Relaxed structures: H12CrN4Cl2I

One point defect at a time was put into H12CrN4Cl2I: Cl vacancy; N-on-Cl antisite; I-on-Cl antisite. The perfect cell has 40 atoms. Its lattice was held, and the atoms relaxed.

H12CrN4Cl2I (C2/m), spin-polarized, relaxed in PBEsol (VASP):
{"group": "C2/m", "cell": {"a": 9.139, "b": 7.989, "c": 7.703, "beta": 113.61}, "sites": [["Cl", "4i", 0.2131, 0, 0.4127], ["Cr", "2c", 0, 0, 0.5], ["H", "8j", 0.0445, 0.2376, 0.7614], ["H", "8j", 0.1541, 0.2809, 0.6393], ["H", "8j", 0.2156, 0.1373, 0.8042], ["I", "2b", 0, 0.5, 0], ["N", "8j", 0.1131, 0.1839, 0.6974]]}

A neutral Cl vacancy in H12CrN4Cl2I (C2/m), 40-atom cell, spin-polarized, relaxed in PBEsol (VASP):
39
Lattice="0 -7.9893 0 -2.1214 3.9947 -6.893 9.1008 0 -0.8335" pbc="T T T"
I 2.378 -3.995 -7.278
H 4.608 -2.881 -6.118
H 4.608 2.881 -6.118
H 6.056 -2.102 -5.899
H 6.056 2.102 -5.899
H -0.096 -1.083 -5.693
H -0.096 1.083 -5.693
H 1.4 -1.815 -5.628
H 1.4 1.815 -5.628
N 5.256 -2.52 -5.396
N 5.256 2.52 -5.396
H 4.746 -1.725 -4.971
N 0.63 -1.449 -5.047
N 0.63 1.449 -5.047
H 4.746 1.725 -4.971
H 0.177 -2.279 -4.596
H 0.177 2.279 -4.596
Cl 3.336 0 -4.505
Cr 5.85 -3.995 -4.038
Cl -0.832 -3.995 -3.898
Cr 1.174 0 -3.699
Cl 8.149 0 -3.68
H 6.816 -6.24 -3.098
H 6.816 -1.75 -3.098
H 2.164 -5.709 -2.885
H 2.164 -2.28 -2.885
N 6.279 -5.484 -2.633
N 6.279 -2.505 -2.633
N 1.741 -6.487 -2.365
N 1.741 -1.502 -2.365
H 5.522 -5.957 -2.113
H 5.522 -2.032 -2.113
H 6.94 -5.113 -1.926
H 6.94 -2.876 -1.926
H 0.969 -6.08 -1.809
H 0.969 -1.909 -1.809
H 2.47 -6.819 -1.705
H 2.47 -1.17 -1.705
I 0.008 -3.995 -0.002

A neutral N-on-Cl antisite in H12CrN4Cl2I (C2/m), 40-atom cell, spin-polarized, relaxed in PBEsol (VASP):
40
Lattice="0 -7.9893 0 -2.1214 3.9947 -6.893 9.1008 0 -0.8335" pbc="T T T"
H 4.524 -2.907 -6.049
H 4.524 2.907 -6.049
H 6.08 -2.362 -5.754
H 6.08 2.362 -5.754
H -0.128 -1.094 -5.67
H -0.128 1.094 -5.67
H 1.341 -1.875 -5.58
H 1.341 1.875 -5.58
N 5.175 -2.579 -5.311
N 5.175 2.579 -5.311
H 4.753 -1.697 -4.967
N 0.581 -1.469 -5.01
N 0.581 1.469 -5.01
H 4.753 1.697 -4.967
Cl 3.31 0 -4.661
H 0.095 -2.267 -4.544
H 0.095 2.267 -4.544
Cl -1.164 -3.995 -4.009
Cr 5.399 -3.995 -3.844
Cr 1.205 0 -3.703
Cl 8.22 0 -3.574
N 3.954 -3.995 -3.29
H 6.812 -6.128 -3.238
H 6.812 -1.861 -3.238
H 2.351 -5.716 -2.899
H 2.351 -2.273 -2.899
N 6.263 -5.453 -2.675
N 6.263 -2.536 -2.675
N 1.841 -6.473 -2.413
N 1.841 -1.517 -2.413
H 5.604 -6.008 -2.102
H 5.604 -1.981 -2.102
H 6.969 -5.05 -2.027
H 6.969 -2.939 -2.027
H 1.072 -6.023 -1.889
H 1.072 -1.967 -1.889
H 2.515 -6.839 -1.715
H 2.515 -1.151 -1.715
I 9.062 -3.995 -0.856
I 4.575 0 -0.433

A neutral I-on-Cl antisite in H12CrN4Cl2I (C2/m), 40-atom cell, spin-polarized, relaxed in PBEsol (VASP):
40
Lattice="0 -7.9893 0 -2.1214 3.9947 -6.893 9.1008 0 -0.8335" pbc="T T T"
I -2.094 0 -6.875
H 4.554 -2.88 -6.117
H 4.554 2.88 -6.117
H 5.995 -2.049 -5.958
H 5.995 2.049 -5.958
H 0.118 -1.105 -5.783
H 0.118 1.105 -5.783
H 1.584 -1.863 -5.543
H 1.584 1.863 -5.543
N 5.236 -2.509 -5.427
N 5.236 2.509 -5.427
N 0.762 -1.469 -5.058
N 0.762 1.469 -5.058
H 4.719 -1.756 -4.936
H 4.719 1.756 -4.936
H 0.247 -2.269 -4.645
H 0.247 2.269 -4.645
Cl -1.125 -3.995 -4.221
Cl 3.385 0 -4.247
Cr 5.872 -3.995 -4.126
Cl 8.025 0 -3.962
Cr 1.163 0 -3.657
H 6.961 -6.231 -3.272
H 6.961 -1.759 -3.272
I 3.49 -3.995 -3.002
N 6.455 -5.461 -2.792
N 6.455 -2.528 -2.792
H 1.835 -5.707 -2.569
H 1.835 -2.282 -2.569
H 5.687 -5.9 -2.258
H 5.687 -2.089 -2.258
N 1.524 -6.612 -2.175
N 1.524 -1.377 -2.175
H 7.133 -5.084 -2.102
H 7.133 -2.905 -2.102
H 2.323 -6.911 -1.584
H 0.729 -6.402 -1.555
H 0.729 -1.587 -1.555
H 2.323 -1.079 -1.584
I 4.595 0 -0.477
